Relaxed structures: Cu2ClI

In Cu2ClI, every Cl atom was replaced by F or Br. Each began in the structure of Cu2ClI, and the atoms and the lattice relaxed within its symmetry.

Cu2ClI (Pmc21), relaxed in PBE (GPAW):
{"group": "Pmc2_1", "cell": {"a": 4.118, "b": 6.99, "c": 6.72}, "sites": [["Cl", "2b", 0.5, 0.1635, 0.9994], ["Cu", "2a", 0, 0.3133, 0.1064], ["Cu", "2b", 0.5, 0.1483, 0.6484], ["I", "2a", 0, 0.3257, 0.4958]]}

Cu2BrI (Pmc21), held on the lattice of Cu2ClI, relaxed in PBE (GPAW):
{"group": "Pmc2_1", "cell": {"a": 4.118, "b": 6.99, "c": 6.72}, "sites": [["Br", "2b", 0.5, 0.1676, 0.9998], ["Cu", "2a", 0, 0.3243, 0.1152], ["Cu", "2b", 0.5, 0.1565, 0.6383], ["I", "2a", 0, 0.3264, 0.4967]]}
